Relaxed structures: Ba2Au3Ga

In Ba2Au3Ga, every Au atom was replaced by Cu, Pd or Ag. Each began in the structure of Ba2Au3Ga, and the atoms and the lattice relaxed within its symmetry.

Ba2Au3Ga (Pmm2), relaxed in BEEF-vdW (VASP):
{"group": "Pmm2", "cell": {"a": 4.352, "b": 4.862, "c": 8.419}, "sites": [["Au", "1c", 0.5, 0, 0.3305], ["Au", "1c", 0.5, 0, 0.6793], ["Au", "1d", 0.5, 0.5, 0.128], ["Ba", "1a", 0, 0, 0.0002], ["Ba", "1b", 0, 0.5, 0.4793], ["Ga", "1d", 0.5, 0.5, 0.8083]]}

Ba2Au3Ga (Pmm2), relaxed in r2SCAN+SOC (our DFT code):
{"group": "Pmm2", "cell": {"a": 4.387, "b": 4.698, "c": 8.146}, "sites": [["Au", "1c", 0.5, 0, 0.329], ["Au", "1c", 0.5, 0, 0.6771], ["Au", "1d", 0.5, 0.5, 0.1298], ["Ba", "1a", 0, 0, 0.0007], ["Ba", "1b", 0, 0.5, 0.4789], ["Ga", "1d", 0.5, 0.5, 0.8103]]}

Ba2Au3Ga (Pmm2), relaxed in HSE12 (our DFT code):
{"group": "Pmm2", "cell": {"a": 4.371, "b": 4.765, "c": 8.239}, "sites": [["Au", "1c", 0.5, 0, 0.3294], ["Au", "1c", 0.5, 0, 0.678], ["Au", "1d", 0.5, 0.5, 0.1294], ["Ba", "1a", 0, 0, 0.0002], ["Ba", "1b", 0, 0.5, 0.4797], ["Ga", "1d", 0.5, 0.5, 0.809]]}

Ba2Cu3Ga (Pmm2), relaxed in PBEsol (our DFT code):
{"group": "Pmm2", "cell": {"a": 4.373, "b": 4.414, "c": 7.512}, "sites": [["Ba", "1a", 0, 0, 0.0001], ["Ba", "1b", 0, 0.5, 0.4779], ["Cu", "1c", 0.5, 0, 0.3243], ["Cu", "1c", 0.5, 0, 0.6584], ["Cu", "1d", 0.5, 0.5, 0.1513], ["Ga", "1d", 0.5, 0.5, 0.8136]]}

Ba2Cu3Ga (Pmm2), relaxed in BEEF-vdW (VASP):
{"group": "Pmm2", "cell": {"a": 4.436, "b": 4.606, "c": 7.852}, "sites": [["Ba", "1a", 0, 0, 0.9981], ["Ba", "1b", 0, 0.5, 0.4795], ["Cu", "1c", 0.5, 0, 0.3258], ["Cu", "1c", 0.5, 0, 0.6614], ["Cu", "1d", 0.5, 0.5, 0.1482], ["Ga", "1d", 0.5, 0.5, 0.8127]]}

Ba2Cu3Ga (Pmm2), relaxed in r2SCAN+SOC (our DFT code):
{"group": "Pmm2", "cell": {"a": 4.47, "b": 4.511, "c": 7.564}, "sites": [["Ba", "1a", 0, 0, 0.0018], ["Ba", "1c", 0.5, 0, 0.5204], ["Cu", "1b", 0, 0.5, 0.3405], ["Cu", "1b", 0, 0.5, 0.6752], ["Cu", "1d", 0.5, 0.5, 0.8492], ["Ga", "1d", 0.5, 0.5, 0.1872]]}

Ba2Cu3Ga (Pmm2), relaxed in HSE06 (our DFT code):
{"group": "Pmm2", "cell": {"a": 4.486, "b": 4.578, "c": 7.737}, "sites": [["Ba", "1a", 0, 0, 0.9967], ["Ba", "1b", 0, 0.5, 0.4814], ["Cu", "1c", 0.5, 0, 0.3253], ["Cu", "1c", 0.5, 0, 0.6639], ["Cu", "1d", 0.5, 0.5, 0.1467], ["Ga", "1d", 0.5, 0.5, 0.8118]]}

Ba2Pd3Ga (Pmm2), relaxed in PBEsol (our DFT code):
{"group": "Pmm2", "cell": {"a": 4.352, "b": 4.445, "c": 7.853}, "sites": [["Ba", "1a", 0, 0, 0.9924], ["Ba", "1c", 0.5, 0, 0.531], ["Ga", "1d", 0.5, 0.5, 0.1816], ["Pd", "1b", 0, 0.5, 0.331], ["Pd", "1b", 0, 0.5, 0.6687], ["Pd", "1d", 0.5, 0.5, 0.8696]]}

Ba2Pd3Ga (Pmm2), relaxed in BEEF-vdW (VASP):
{"group": "Pmm2", "cell": {"a": 4.513, "b": 4.522, "c": 8.125}, "sites": [["Ba", "1a", 0, 0, 0.0069], ["Ba", "1b", 0, 0.5, 0.4693], ["Ga", "1d", 0.5, 0.5, 0.8179], ["Pd", "1c", 0.5, 0, 0.3317], ["Pd", "1c", 0.5, 0, 0.6725], ["Pd", "1d", 0.5, 0.5, 0.1275]]}

Ba2Pd3Ga (Pmm2), relaxed in r2SCAN+SOC (our DFT code):
{"group": "Pmm2", "cell": {"a": 4.398, "b": 4.553, "c": 7.906}, "sites": [["Ba", "1a", 0, 0, 0.9944], ["Ba", "1c", 0.5, 0, 0.5302], ["Ga", "1d", 0.5, 0.5, 0.1816], ["Pd", "1b", 0, 0.5, 0.3291], ["Pd", "1b", 0, 0.5, 0.6683], ["Pd", "1d", 0.5, 0.5, 0.8707]]}

Ba2Pd3Ga (Pmm2), relaxed in HSE06 (our DFT code):
{"group": "Pmm2", "cell": {"a": 4.4, "b": 4.53, "c": 8.045}, "sites": [["Ba", "1a", 0, 0, 0.9913], ["Ba", "1c", 0.5, 0, 0.5311], ["Ga", "1d", 0.5, 0.5, 0.181], ["Pd", "1b", 0, 0.5, 0.3286], ["Pd", "1b", 0, 0.5, 0.6675], ["Pd", "1d", 0.5, 0.5, 0.8749]]}

Ba2Ag3Ga (Pmm2), relaxed in BEEF-vdW (VASP):
{"group": "Pmm2", "cell": {"a": 4.402, "b": 4.95, "c": 8.503}, "sites": [["Ag", "1c", 0.5, 0, 0.326], ["Ag", "1c", 0.5, 0, 0.6698], ["Ag", "1d", 0.5, 0.5, 0.1395], ["Ba", "1a", 0, 0, 0.9908], ["Ba", "1b", 0, 0.5, 0.4877], ["Ga", "1d", 0.5, 0.5, 0.812]]}

Ba2Ag3Ga (Pmm2), relaxed in r2SCAN+SOC (our DFT code):
{"group": "Pmm2", "cell": {"a": 4.419, "b": 4.819, "c": 8.246}, "sites": [["Ag", "1c", 0.5, 0, 0.3258], ["Ag", "1c", 0.5, 0, 0.6703], ["Ag", "1d", 0.5, 0.5, 0.1395], ["Ba", "1a", 0, 0, 0.9921], ["Ba", "1b", 0, 0.5, 0.4865], ["Ga", "1d", 0.5, 0.5, 0.8116]]}

Ba2Ag3Ga (Pmm2), relaxed in HSE12 (our DFT code):
{"group": "Pmm2", "cell": {"a": 4.374, "b": 4.96, "c": 8.324}, "sites": [["Ag", "1c", 0.5, 0, 0.3256], ["Ag", "1c", 0.5, 0, 0.6754], ["Ag", "1d", 0.5, 0.5, 0.1377], ["Ba", "1a", 0, 0, 0.9884], ["Ba", "1b", 0, 0.5, 0.4903], ["Ga", "1d", 0.5, 0.5, 0.8082]]}

Ba2Ag3Ga (Pmm2), relaxed in HSE06 (our DFT code):
{"group": "Pmm2", "cell": {"a": 4.384, "b": 4.947, "c": 8.318}, "sites": [["Ag", "1c", 0.5, 0, 0.3256], ["Ag", "1c", 0.5, 0, 0.6743], ["Ag", "1d", 0.5, 0.5, 0.1382], ["Ba", "1a", 0, 0, 0.989], ["Ba", "1b", 0, 0.5, 0.4894], ["Ga", "1d", 0.5, 0.5, 0.8091]]}

Ba2Ag3Ga (Pmm2), relaxed in LDA (SIESTA):
{"group": "Pmm2", "cell": {"a": 4.28, "b": 4.703, "c": 8.051}, "sites": [["Ag", "1c", 0.5, 0, 0.3253], ["Ag", "1c", 0.5, 0, 0.6669], ["Ag", "1d", 0.5, 0.5, 0.1429], ["Ba", "1a", 0, 0, 0.9933], ["Ba", "1b", 0, 0.5, 0.4844], ["Ga", "1d", 0.5, 0.5, 0.8129]]}

Ba2Pd3Ga (Pmm2), held on the lattice of Ba2Au3Ga, relaxed in r2SCAN (our DFT code):
{"group": "Pmm2", "cell": {"a": 4.365, "b": 4.734, "c": 8.181}, "sites": [["Ba", "1a", 0, 0, 0.0092], ["Ba", "1b", 0, 0.5, 0.4647], ["Ga", "1d", 0.5, 0.5, 0.8176], ["Pd", "1c", 0.5, 0, 0.3318], ["Pd", "1c", 0.5, 0, 0.6775], ["Pd", "1d", 0.5, 0.5, 0.125]]}

Ba2Pd3Ga (Pmm2), held on the lattice of Ba2Au3Ga, relaxed in PBEsol (our DFT code):
{"group": "Pmm2", "cell": {"a": 4.277, "b": 4.679, "c": 8.082}, "sites": [["Ba", "1a", 0, 0, 0.0107], ["Ba", "1b", 0, 0.5, 0.4636], ["Ga", "1d", 0.5, 0.5, 0.8171], ["Pd", "1c", 0.5, 0, 0.3306], ["Pd", "1c", 0.5, 0, 0.6756], ["Pd", "1d", 0.5, 0.5, 0.128]]}

Ba2Pd3Ga (Pmm2), held on the lattice of Ba2Au3Ga, relaxed in BEEF-vdW (VASP):
{"group": "Pmm2", "cell": {"a": 4.352, "b": 4.862, "c": 8.419}, "sites": [["Ba", "1a", 0, 0, 0.011], ["Ba", "1b", 0, 0.5, 0.4634], ["Ga", "1d", 0.5, 0.5, 0.8171], ["Pd", "1c", 0.5, 0, 0.3321], ["Pd", "1c", 0.5, 0, 0.6797], ["Pd", "1d", 0.5, 0.5, 0.1224]]}

Ba2Pd3Ga (Pmm2), held on the lattice of Ba2Au3Ga, relaxed in r2SCAN+SOC (our DFT code):
{"group": "Pmm2", "cell": {"a": 4.386, "b": 4.699, "c": 8.146}, "sites": [["Ba", "1a", 0, 0, 0.0088], ["Ba", "1b", 0, 0.5, 0.4652], ["Ga", "1d", 0.5, 0.5, 0.8176], ["Pd", "1c", 0.5, 0, 0.3316], ["Pd", "1c", 0.5, 0, 0.6767], ["Pd", "1d", 0.5, 0.5, 0.1258]]}

Ba2Pd3Ga (Pmm2), held on the lattice of Ba2Au3Ga, relaxed in HSE06 (our DFT code):
{"group": "Pmm2", "cell": {"a": 4.375, "b": 4.759, "c": 8.241}, "sites": [["Ba", "1a", 0, 0, 0.011], ["Ba", "1b", 0, 0.5, 0.4633], ["Ga", "1d", 0.5, 0.5, 0.8177], ["Pd", "1c", 0.5, 0, 0.3321], ["Pd", "1c", 0.5, 0, 0.68], ["Pd", "1d", 0.5, 0.5, 0.1216]]}
